Relaxed structures: HfSnS4

In HfSnS4, a fraction x of the S atoms was replaced by Te. Every composition used one cell of 12 atoms with 8 of these sites, and the atoms and the lattice relaxed.

Hf2Sn2Te3S5 (P1), relaxed in rVV10 (doubtful: it relaxed to a cell whose proportions differ from the given one's by over 8%):
12
Lattice="1.5679 0.7276 -6.3793 7.633 0.0506 0.0643 3.7765 -6.7755 -0.1453" pbc="T T T"
Sn 3.475 -2.62 -6.439
Hf 9.084 0.74 -6.186
Hf 5.493 0.72 -6.13
S 5.383 -3.862 -5.077
S 3.479 -0.248 -4.949
S 7.258 -0.389 -4.849
Te 9.137 -3.721 -4.497
Te 5.696 -5.83 -2.005
Te 3.835 -2.076 -1.914
S 9.446 -5.631 -1.37
S 7.616 -2.047 -1.376
Sn 5.756 -3.516 -0.204

Hf2Sn2Te5S3 (P1), relaxed in rVV10:
12
Lattice="1.3515 0.7278 -6.5379 7.6265 -0.2881 0.268 4.0793 -7.52 -0.0448" pbc="T T T"
Hf 5.571 -6.776 -6.479
Hf 5.099 0.326 -6.381
Sn 7.09 -2.909 -6.157
S 7.028 -0.537 -4.971
Te 9.801 -4.533 -4.748
Te 4.999 -4.597 -4.539
Te 3.152 -0.481 -4.503
Te 9.944 -6.747 -1.78
Te 7.554 -2.35 -1.836
S 3.903 -2.532 -1.248
S 6.165 -6.453 -1.059
Sn 9.39 -4.166 -0.726

HfSnTe3S (P-1), relaxed in rVV10 (doubtful: it relaxed to a cell whose proportions differ from the given one's by over 8%):
{"group": "P-1", "cell": {"a": 6.901, "b": 7.8, "c": 8.282, "alpha": 61.91, "beta": 89.1, "gamma": 74.86}, "sites": [["Hf", "1a", 0, 0, 0], ["Hf", "1c", 0, 0.5, 0], ["S", "2i", 0.1915, 0.7694, 0.8745], ["Sn", "1b", 0, 0, 0.5], ["Sn", "1g", 0, 0.5, 0.5], ["Te", "2i", 0.2754, 0.2522, 0.8703], ["Te", "2i", 0.2774, 0.7581, 0.3506], ["Te", "2i", 0.2823, 0.2654, 0.3446]]}

HfSnTe4 (P-1), relaxed in r2SCAN+D3(BJ):
{"group": "P-1", "cell": {"a": 3.962, "b": 7.143, "c": 7.264, "alpha": 82.05, "beta": 89.99, "gamma": 73.93}, "sites": [["Hf", "1a", 0, 0, 0], ["Sn", "1f", 0.5, 0, 0.5], ["Te", "2i", 0.1274, 0.7448, 0.3547], ["Te", "2i", 0.3727, 0.2551, 0.1254]]}

HfSnTe4 (P-1), relaxed in rVV10 (doubtful: it relaxed to a cell whose proportions differ from the given one's by over 8%):
{"group": "P-1", "cell": {"a": 4.039, "b": 7.031, "c": 7.459, "alpha": 97.96, "beta": 90.02, "gamma": 106.68}, "sites": [["Hf", "1a", 0, 0, 0], ["Sn", "1f", 0.5, 0, 0.5], ["Te", "2i", 0.1333, 0.2667, 0.347], ["Te", "2i", 0.3697, 0.739, 0.1234]]}
